Y2AuCuO4 (P-6m2)

This crystal was derived from La2AuCuO4 (P-6m2; itself made from ScAuO2 by substitution) by replacing La by Y.

We optimised the atoms and lattice with plane-wave PBEsol in our DFT code, keeping the symmetry. We then ran the hybrid HSE06 (VASP) on the result. For comparison we relaxed it with the machine-learned potential SevenNet-l3i5.

Computing times, on virtual CPUs of a shared Intel Xeon (Granite Rapids) server
Method | k-points | One run
PBEsol (our DFT code) | 7×7×2 | 34 s on 1 CPU
r2SCAN (our DFT code) | 7×7×2 | 78 s on 1 CPU
HSE06 (VASP) | 4×4×1 | not given
SevenNet-l3i5 | n/a | under 1 s on 1 CPU
One run is the wall time to compute the 8-atom cell from scratch, at fixed geometry with those k-points, plus any analysis of its bands, orbitals and charges, which differs between methods.

The crystal is hexagonal (P-6m2). Its primitive cell in JSON:
{"lattice_angstrom": [[3.5251, 0.0, 0.0], [-1.7626, 3.0528, 0.0], [0.0, 0.0, 11.6015]], "species": ["O", "O", "O", "O", "Cu", "Y", "Y", "Au"], "fractional": [[0.3333, 0.6667, 0.1728], [0.6667, 0.3333, 0.6551], [0.3333, 0.6667, 0.8272], [0.6667, 0.3333, 0.3449], [0.6667, 0.3333, 0.5], [0.0, 0.0, 0.7424], [0.0, 0.0, 0.2576], [0.3333, 0.6667, 0.0]]}

Y has 6 O at 2.26 to 2.27 Å.

Property | PBEsol | HSE06 | SevenNet-l3i5
Band gap (eV) | 2.58 | 3.79 | n/a
Formation energy (eV/atom) | −2.340 | n/a | −2.303
Volume per atom (Å³) | 15.61 | n/a | 16.38
Bulk modulus (GPa) | 127 | n/a | 114
Harmonic-mean electron mass (m_e) | 0.520 | n/a | n/a

In PBEsol the gap is indirect; the valence edge is mainly Cu d.

At 0 K, PBEsol finds no imaginary vibration at the zone centre.